Relaxed structures: NbNi2Al

Films of NbNi2Al with (110) faces were cut to different thicknesses. Each has the bulk's composition, and bare surfaces. The in-plane lattice was held at the bulk's, and all atoms relaxed.

NbNi2Al (P4/mmm), relaxed in PBEsol:
{"group": "P4/mmm", "cell": {"a": 2.761, "c": 6.671}, "sites": [["Al", "1d", 0.5, 0.5, 0.5], ["Nb", "1c", 0.5, 0.5, 0], ["Ni", "2g", 0, 0, 0.2794]]}

NbNi2Al (P4/mmm), relaxed in r2SCAN+rVV10:
{"group": "P4/mmm", "cell": {"a": 2.764, "c": 6.674}, "sites": [["Al", "1d", 0.5, 0.5, 0.5], ["Nb", "1c", 0.5, 0.5, 0], ["Ni", "2g", 0, 0, 0.2815]]}

The (110) surface of NbNi2Al (P4/mmm), 5.9 Å film, relaxed in r2SCAN:
12
Lattice="6.6935 0 0 0 3.9186 0 0 0 16.9219" pbc="T T F"
Al 3.347 0 6.357
Nb 0 0 6.57
Ni 1.867 1.959 6.644
Ni 4.827 1.959 6.644
Ni 1.868 0 8.461
Ni 4.825 0 8.461
Nb 0 1.959 8.461
Al 3.347 1.959 8.461
Ni 1.867 1.959 10.278
Ni 4.827 1.959 10.278
Nb 0 0 10.352
Al 3.347 0 10.565

The (110) surface of NbNi2Al (P4/mmm), 5.9 Å film, relaxed in PBEsol:
12
Lattice="6.6715 0 0 0 3.9048 0 0 0 16.9219" pbc="T T F"
Al 3.336 0 6.347
Nb 0 0 6.587
Ni 1.849 1.952 6.649
Ni 4.822 1.952 6.649
Ni 1.851 0 8.461
Ni 4.82 0 8.461
Nb 0 1.952 8.461
Al 3.336 1.952 8.461
Nb 0 0 10.334
Ni 1.849 1.952 10.273
Ni 4.822 1.952 10.273
Al 3.336 0 10.575

The (110) surface of NbNi2Al (P4/mmm), 5.9 Å film, relaxed in r2SCAN+rVV10:
12
Lattice="6.6742 0 0 0 3.9092 0 0 0 16.9219" pbc="T T F"
Al 3.337 0 6.352
Nb 0 0 6.565
Ni 1.858 1.955 6.647
Ni 4.816 1.955 6.647
Ni 1.863 0 8.461
Ni 4.811 0 8.461
Nb 0 1.955 8.461
Al 3.337 1.955 8.461
Ni 1.858 1.955 10.275
Ni 4.816 1.955 10.275
Nb 0 0 10.357
Al 3.337 0 10.57

The (110) surface of NbNi2Al (P4/mmm), 9.8 Å film, relaxed in r2SCAN:
20
Lattice="6.6935 0 0 0 3.9186 0 0 0 20.8439" pbc="T T F"
Al 3.347 0 6.353
Nb 0 0 6.572
Ni 1.883 1.959 6.649
Ni 4.811 1.959 6.649
Ni 1.875 0 8.445
Ni 4.818 0 8.445
Nb 0 1.959 8.448
Al 3.347 1.959 8.475
Nb 0 0 10.422
Al 3.347 0 10.422
Ni 1.879 1.959 10.422
Ni 4.814 1.959 10.422
Ni 1.875 0 12.399
Ni 4.818 0 12.399
Nb 0 1.959 12.396
Al 3.347 1.959 12.369
Ni 1.883 1.959 14.195
Ni 4.811 1.959 14.195
Nb 0 0 14.272
Al 3.347 0 14.491

The (110) surface of NbNi2Al (P4/mmm), 9.8 Å film, relaxed in PBEsol:
20
Lattice="6.6715 0 0 0 3.9048 0 0 0 20.8439" pbc="T T F"
Al 3.336 0 6.351
Nb 0 0 6.597
Ni 1.863 1.952 6.66
Ni 4.809 1.952 6.66
Ni 1.856 0 8.447
Ni 4.816 0 8.447
Nb 0 1.952 8.461
Al 3.336 1.952 8.48
Nb 0 0 10.422
Al 3.336 0 10.422
Ni 1.86 1.952 10.422
Ni 4.811 1.952 10.422
Ni 1.856 0 12.397
Ni 4.816 0 12.397
Nb 0 1.952 12.382
Al 3.336 1.952 12.364
Nb 0 0 14.247
Ni 1.863 1.952 14.184
Ni 4.809 1.952 14.184
Al 3.336 0 14.493

The (110) surface of NbNi2Al (P4/mmm), 9.8 Å film, relaxed in r2SCAN+rVV10:
20
Lattice="6.6742 0 0 0 3.9092 0 0 0 20.8439" pbc="T T F"
Al 3.337 0 6.352
Nb 0 0 6.571
Ni 1.873 1.955 6.655
Ni 4.801 1.955 6.655
Ni 1.87 0 8.448
Ni 4.804 0 8.448
Nb 0 1.955 8.455
Al 3.337 1.955 8.478
Nb 0 0 10.422
Al 3.337 0 10.422
Ni 1.873 1.955 10.422
Ni 4.802 1.955 10.422
Ni 1.87 0 12.396
Ni 4.804 0 12.396
Nb 0 1.955 12.389
Al 3.337 1.955 12.366
Ni 1.873 1.955 14.189
Ni 4.801 1.955 14.189
Nb 0 0 14.272
Al 3.337 0 14.492

The (110) surface of NbNi2Al (P4/mmm), 13.7 Å film, relaxed in r2SCAN:
28
Lattice="6.6935 0 0 0 3.9186 0 0 0 24.7658" pbc="T T F"
Al 3.347 0 6.341
Nb 0 0 6.578
Ni 1.881 1.959 6.645
Ni 4.813 1.959 6.645
Ni 1.883 0 8.438
Ni 4.81 0 8.438
Nb 0 1.959 8.457
Al 3.347 1.959 8.472
Nb 0 0 10.398
Al 3.347 0 10.422
Ni 1.884 1.959 10.426
Ni 4.809 1.959 10.426
Ni 1.868 0 12.383
Ni 4.825 0 12.383
Nb 0 1.959 12.383
Al 3.347 1.959 12.383
Al 3.347 0 14.344
Ni 1.884 1.959 14.34
Ni 4.809 1.959 14.34
Nb 0 0 14.368
Ni 1.883 0 16.328
Ni 4.81 0 16.328
Nb 0 1.959 16.309
Al 3.347 1.959 16.294
Ni 1.881 1.959 18.121
Ni 4.813 1.959 18.121
Nb 0 0 18.188
Al 3.347 0 18.425

The (110) surface of NbNi2Al (P4/mmm), 13.7 Å film, relaxed in PBEsol:
28
Lattice="6.6715 0 0 0 3.9048 0 0 0 24.7658" pbc="T T F"
Al 3.336 0 6.348
Nb 0 0 6.61
Ni 1.861 1.952 6.664
Ni 4.811 1.952 6.664
Ni 1.864 0 8.448
Ni 4.808 0 8.448
Nb 0 1.952 8.477
Al 3.336 1.952 8.484
Nb 0 0 10.406
Al 3.336 0 10.428
Ni 1.865 1.952 10.434
Ni 4.807 1.952 10.434
Ni 1.847 0 12.383
Ni 4.825 0 12.383
Nb 0 1.952 12.383
Al 3.336 1.952 12.383
Al 3.336 0 14.338
Ni 1.865 1.952 14.332
Ni 4.807 1.952 14.332
Nb 0 0 14.36
Ni 1.864 0 16.318
Ni 4.808 0 16.318
Nb 0 1.952 16.288
Al 3.336 1.952 16.282
Ni 1.861 1.952 18.102
Ni 4.811 1.952 18.102
Nb 0 0 18.156
Al 3.336 0 18.418

The (110) surface of NbNi2Al (P4/mmm), 13.7 Å film, relaxed in r2SCAN+rVV10:
28
Lattice="6.6742 0 0 0 3.9092 0 0 0 24.7658" pbc="T T F"
Al 3.337 0 6.346
Nb 0 0 6.583
Ni 1.872 1.955 6.656
Ni 4.802 1.955 6.656
Ni 1.877 0 8.446
Ni 4.797 0 8.446
Nb 0 1.955 8.468
Al 3.337 1.955 8.48
Nb 0 0 10.404
Al 3.337 0 10.425
Ni 1.878 1.955 10.431
Ni 4.797 1.955 10.431
Ni 1.863 0 12.383
Ni 4.811 0 12.383
Nb 0 1.955 12.383
Al 3.337 1.955 12.383
Al 3.337 0 14.341
Ni 1.878 1.955 14.335
Ni 4.797 1.955 14.335
Nb 0 0 14.362
Ni 1.877 0 16.32
Ni 4.797 0 16.32
Nb 0 1.955 16.298
Al 3.337 1.955 16.286
Ni 1.872 1.955 18.109
Ni 4.802 1.955 18.109
Nb 0 0 18.183
Al 3.337 0 18.42

The (110) surface of NbNi2Al (P4/mmm), 17.6 Å film, relaxed in r2SCAN:
36
Lattice="6.6935 0 0 0 3.9186 0 0 0 28.6877" pbc="T T F"
Al 3.347 0 6.342
Nb 0 0 6.58
Ni 1.883 1.959 6.648
Ni 4.811 1.959 6.648
Ni 1.883 0 8.438
Ni 4.811 0 8.438
Nb 0 1.959 8.452
Al 3.347 1.959 8.475
Nb 0 0 10.406
Al 3.347 0 10.419
Ni 1.881 1.959 10.429
Ni 4.813 1.959 10.429
Ni 1.875 0 12.378
Ni 4.819 0 12.378
Nb 0 1.959 12.39
Al 3.347 1.959 12.384
Nb 0 0 14.344
Al 3.347 0 14.344
Ni 1.887 1.959 14.344
Ni 4.806 1.959 14.344
Ni 1.875 0 16.31
Ni 4.819 0 16.31
Nb 0 1.959 16.297
Al 3.347 1.959 16.303
Nb 0 0 18.282
Al 3.347 0 18.269
Ni 1.881 1.959 18.259
Ni 4.813 1.959 18.259
Ni 1.883 0 20.25
Ni 4.811 0 20.25
Nb 0 1.959 20.236
Al 3.347 1.959 20.212
Ni 1.883 1.959 22.04
Ni 4.811 1.959 22.04
Nb 0 0 22.108
Al 3.347 0 22.346

The (110) surface of NbNi2Al (P4/mmm), 17.6 Å film, relaxed in PBEsol:
36
Lattice="6.6715 0 0 0 3.9048 0 0 0 28.6877" pbc="T T F"
Al 3.336 0 6.353
Nb 0 0 6.62
Ni 1.863 1.952 6.673
Ni 4.808 1.952 6.673
Ni 1.864 0 8.455
Ni 4.807 0 8.455
Nb 0 1.952 8.479
Al 3.336 1.952 8.493
Nb 0 0 10.417
Al 3.336 0 10.432
Ni 1.861 1.952 10.444
Ni 4.811 1.952 10.444
Ni 1.853 0 12.385
Ni 4.818 0 12.385
Nb 0 1.952 12.398
Al 3.336 1.952 12.391
Nb 0 0 14.344
Al 3.336 0 14.344
Ni 1.867 1.952 14.344
Ni 4.804 1.952 14.344
Ni 1.853 0 16.303
Ni 4.818 0 16.303
Nb 0 1.952 16.289
Al 3.336 1.952 16.297
Ni 1.861 1.952 18.244
Ni 4.811 1.952 18.244
Nb 0 0 18.27
Al 3.336 0 18.256
Ni 1.864 0 20.233
Ni 4.807 0 20.233
Nb 0 1.952 20.208
Al 3.336 1.952 20.194
Ni 1.863 1.952 22.015
Ni 4.808 1.952 22.015
Nb 0 0 22.068
Al 3.336 0 22.335

The (110) surface of NbNi2Al (P4/mmm), 17.6 Å film, relaxed in r2SCAN+rVV10:
36
Lattice="6.6742 0 0 0 3.9092 0 0 0 28.6877" pbc="T T F"
Al 3.337 0 6.35
Nb 0 0 6.589
Ni 1.874 1.955 6.664
Ni 4.801 1.955 6.664
Ni 1.877 0 8.451
Ni 4.797 0 8.451
Nb 0 1.955 8.468
Al 3.337 1.955 8.488
Nb 0 0 10.416
Al 3.337 0 10.427
Ni 1.875 1.955 10.437
Ni 4.8 1.955 10.437
Ni 1.869 0 12.383
Ni 4.805 0 12.383
Nb 0 1.955 12.395
Al 3.337 1.955 12.389
Nb 0 0 14.344
Al 3.337 0 14.344
Ni 1.881 1.955 14.344
Ni 4.793 1.955 14.344
Ni 1.869 0 16.305
Ni 4.805 0 16.305
Nb 0 1.955 16.293
Al 3.337 1.955 16.299
Nb 0 0 18.271
Al 3.337 0 18.26
Ni 1.875 1.955 18.25
Ni 4.8 1.955 18.25
Ni 1.877 0 20.236
Ni 4.797 0 20.236
Nb 0 1.955 20.22
Al 3.337 1.955 20.2
Ni 1.874 1.955 22.024
Ni 4.801 1.955 22.024
Nb 0 0 22.099
Al 3.337 0 22.337
